Relaxed structures: Ba3Ca3As2P4

In Ba3Ca3As2P4, one As atom in 6 was replaced by Ga or Sb. All runs used one cell of 36 atoms, in which the atoms and the lattice relaxed.

Ba3Ca3As2P4 (P-62m), relaxed in HSE06:
{"group": "P-62m", "cell": {"a": 8.081, "c": 6.263}, "sites": [["As", "2e", 0, 0, 0.2934], ["Ba", "3g", 0, 0.6322, 0.5], ["Ca", "3f", 0, 0.3183, 0], ["P", "4h", "1/3", "2/3", 0.1794]]}

Ba3Ca3As2P4 (P-62m), relaxed in PBEsol:
{"group": "P-62m", "cell": {"a": 7.99, "c": 6.19}, "sites": [["As", "2e", 0, 0, 0.209], ["Ba", "3f", 0, 0.3683, 0], ["Ca", "3g", 0, 0.6824, 0.5], ["P", "4h", "1/3", "2/3", 0.319]]}

Ga substituting for As in Ba3Ca3As2P4 (P-62m), 1 in 6, spin-polarized, relaxed in HSE06:
{"group": "R3m", "cell": {"a": 13.988, "c": 18.923}, "sites": [["As", "3a", 0, 0, 0.0705], ["As", "3a", 0, 0, 0.266], ["As", "3a", 0, 0, 0.4032], ["As", "3a", 0, 0, 0.5987], ["As", "3a", 0, 0, 0.7359], ["Ba", "9b", 0.0839, 0.542, 0.6684], ["Ba", "9b", 0.0868, 0.5434, 0.333], ["Ba", "9b", 0.0887, 0.5444, 0.9996], ["Ca", "9b", 0.2098, 0.1049, 0.1666], ["Ca", "9b", 0.2104, 0.1052, 0.5006], ["Ca", "9b", 0.2161, 0.1081, 0.8301], ["Ga", "3a", 0, 0, 0.9329], ["P", "18c", 0.0003, 0.3335, 0.8925], ["P", "18c", 0.001, 0.3334, 0.1071]]}

Ga substituting for As in Ba3Ca3As2P4 (P-62m), 1 in 6, spin-polarized, relaxed in PBEsol:
{"group": "R3m", "cell": {"a": 13.814, "c": 18.717}, "sites": [["As", "3a", 0, 0, 0.0711], ["As", "3a", 0, 0, 0.2649], ["As", "3a", 0, 0, 0.4038], ["As", "3a", 0, 0, 0.5981], ["As", "3a", 0, 0, 0.7367], ["Ba", "9b", 0.0835, 0.5418, 0.6682], ["Ba", "9b", 0.086, 0.543, 0.333], ["Ba", "9b", 0.0881, 0.544, 0.9996], ["Ca", "9b", 0.2092, 0.1046, 0.1665], ["Ca", "9b", 0.2098, 0.1049, 0.5005], ["Ca", "9b", 0.2148, 0.1074, 0.8305], ["Ga", "3a", 0, 0, 0.9331], ["P", "18c", 0.0004, 0.3334, 0.8929], ["P", "18c", 0.001, 0.3333, 0.1066]]}

Ga substituting for As in Ba3Ca3As2P4 (P-62m), 1 in 6, spin-polarized, relaxed in r2SCAN:
{"group": "R3m", "cell": {"a": 13.971, "c": 19.013}, "sites": [["As", "3a", 0, 0, 0.0705], ["As", "3a", 0, 0, 0.266], ["As", "3a", 0, 0, 0.4032], ["As", "3a", 0, 0, 0.5985], ["As", "3a", 0, 0, 0.7356], ["Ba", "9b", 0.0833, 0.5417, 0.6682], ["Ba", "9b", 0.086, 0.543, 0.3329], ["Ba", "9b", 0.0878, 0.5439, 0.9997], ["Ca", "9b", 0.209, 0.1045, 0.1665], ["Ca", "9b", 0.2099, 0.1049, 0.5005], ["Ca", "9b", 0.2145, 0.1073, 0.8304], ["Ga", "3a", 0, 0, 0.934], ["P", "18c", 0.0004, 0.3335, 0.8921], ["P", "18c", 0.0008, 0.3334, 0.1074]]}

Sb substituting for As in Ba3Ca3As2P4 (P-62m), 1 in 6, relaxed in HSE06:
{"group": "R3m", "cell": {"a": 14.048, "c": 18.858}, "sites": [["As", "3a", 0, 0, 0.0725], ["As", "3a", 0, 0, 0.2649], ["As", "3a", 0, 0, 0.4023], ["As", "3a", 0, 0, 0.5975], ["As", "3a", 0, 0, 0.735], ["Ba", "9b", 0.0834, 0.5417, 0.6682], ["Ba", "9b", 0.0882, 0.5441, 0.3336], ["Ba", "9b", 0.089, 0.5445, 0.9995], ["Ca", "9b", 0.2112, 0.1056, 0.5006], ["Ca", "9b", 0.2123, 0.1061, 0.1668], ["Ca", "9b", 0.2189, 0.1095, 0.831], ["P", "18c", 0.001, 0.3336, 0.1071], ["P", "18c", 0.0013, 0.3334, 0.2264], ["Sb", "3a", 0, 0, 0.9271]]}

Sb substituting for As in Ba3Ca3As2P4 (P-62m), 1 in 6, relaxed in PBEsol:
{"group": "R3m", "cell": {"a": 13.89, "c": 18.637}, "sites": [["As", "3a", 0, 0, 0.0733], ["As", "3a", 0, 0, 0.2639], ["As", "3a", 0, 0, 0.4032], ["As", "3a", 0, 0, 0.597], ["As", "3a", 0, 0, 0.7364], ["Ba", "9b", 0.0833, 0.5417, 0.6681], ["Ba", "9b", 0.0879, 0.5439, 0.3337], ["Ba", "9b", 0.0888, 0.5444, 0.9995], ["Ca", "9b", 0.2107, 0.1053, 0.5007], ["Ca", "9b", 0.2118, 0.1059, 0.1668], ["Ca", "9b", 0.2187, 0.1093, 0.8307], ["P", "18c", 0.0011, 0.3334, 0.227], ["P", "18c", 0.0012, 0.3336, 0.1066], ["Sb", "3a", 0, 0, 0.926]]}

Sb substituting for As in Ba3Ca3As2P4 (P-62m), 1 in 6, relaxed in r2SCAN:
{"group": "R3m", "cell": {"a": 14.041, "c": 18.95}, "sites": [["As", "3a", 0, 0, 0.0727], ["As", "3a", 0, 0, 0.265], ["As", "3a", 0, 0, 0.4025], ["As", "3a", 0, 0, 0.5974], ["As", "3a", 0, 0, 0.735], ["Ba", "9b", 0.0826, 0.5413, 0.6682], ["Ba", "9b", 0.0875, 0.5438, 0.3335], ["Ba", "9b", 0.0883, 0.5442, 0.9996], ["Ca", "9b", 0.2106, 0.1053, 0.5006], ["Ca", "9b", 0.2116, 0.1058, 0.1668], ["Ca", "9b", 0.2183, 0.1091, 0.8309], ["P", "18c", 0.001, 0.3336, 0.1075], ["P", "18c", 0.0013, 0.3334, 0.2261], ["Sb", "3a", 0, 0, 0.9272]]}
